Computed properties of K2Ni4Te3Se (Amm2)

This crystal was derived from KCo2S2 (I4/mmm) by replacing Co by Ni, then replacing S by Te, then replacing 25% of the Te by Se in an ordered pattern.

How was it computed?
The geometry is from r2SCAN (our DFT code, 500 eV cutoff) under symmetry constraints. Values from the hybrid HSE06 (our DFT code) follow a separate relaxation.

Computing times, on virtual CPUs of a shared AMD EPYC server
Method | k-points | One run
r2SCAN (our DFT code) | 6×6×6 | 2.5 min on 1 CPU
r2SCAN (VASP) | 6×6×6 | not given
MS1 (VASP) | 6×6×6 | not given
HISS (our DFT code) | 6×6×6 | 2 min on 8 CPUs
HSE06 (our DFT code) | 6×6×6 | 1.9 min on 8 CPUs
PBEsol+DMFT (w2dynamics) | 6×6×6 | not given
One run is the wall time to compute the 10-atom cell from scratch, at fixed geometry with those k-points, plus any analysis of its bands, orbitals and charges, which differs between methods. DMFT's k-points and times are for primitive cells, which can have fewer atoms, and one run covers its bands and all the iterations of its loop.

The properties listed below are for a state with no moment on Ni. HSE06 tends to make a metal's bands too wide and its moments too large, so a GGA is often nearer to measurement. The density of states is a broadened average over interpolated bands, and can be 20% or more from the value at the Fermi level itself.

Where are the atoms?
The crystal is orthorhombic (Amm2). Its primitive cell in JSON:
{"lattice_angstrom": [[4.1989, 4.1989, 0.0], [-4.0971, 4.0971, 0.0], [-2.0994, -2.0994, 6.689]], "species": ["Se", "Te", "Te", "Te", "K", "K", "Ni", "Ni", "Ni", "Ni"], "fractional": [[0.8599, 0.5, 0.7197], [0.3395, 0.0, 0.6789], [0.6435, 0.0, 0.2869], [0.1559, 0.5, 0.3118], [0.9926, 0.0, 0.9853], [0.4917, 0.5, 0.9833], [0.5311, 0.2656, 0.5085], [0.9774, 0.7344, 0.5085], [0.9774, 0.2656, 0.5085], [0.5311, 0.7344, 0.5085]]}

What does the calculation predict?
Property | r2SCAN | HSE06
Formation energy (eV/atom) | −0.480 | −0.476
Volume per atom (Å³) | 23.01 | 23.13
Density of states within 0.4 eV of E_F (states/eV per atom) | 0.85 | 0.34

It has no band gap in r2SCAN, and the states at the Fermi level are mainly Ni d. It has none in HISS or HSE06 either. The machine-learned potential SevenNet-0 disagrees on the volume per atom, giving 24.84 Å³. Dynamical mean-field theory (PBEsol+DMFT in w2dynamics; U = 8.5 eV and J = 0.93 eV on Ni d; a static U of 3 eV on Se p and 2 eV on Te p) describes the paramagnet at 600 K. Such results depend on U and J, and some true Mott insulators stay metals. The paramagnet is a Fermi liquid. It has a mass enhancement of 1.6 and no large unscreened d moment.

What is known of its stability?
At 0 K, PBEsol in our DFT code finds no imaginary vibration at the zone centre, though the machine-learned potential SevenNet-0 finds a vibration that is very soft or unstable.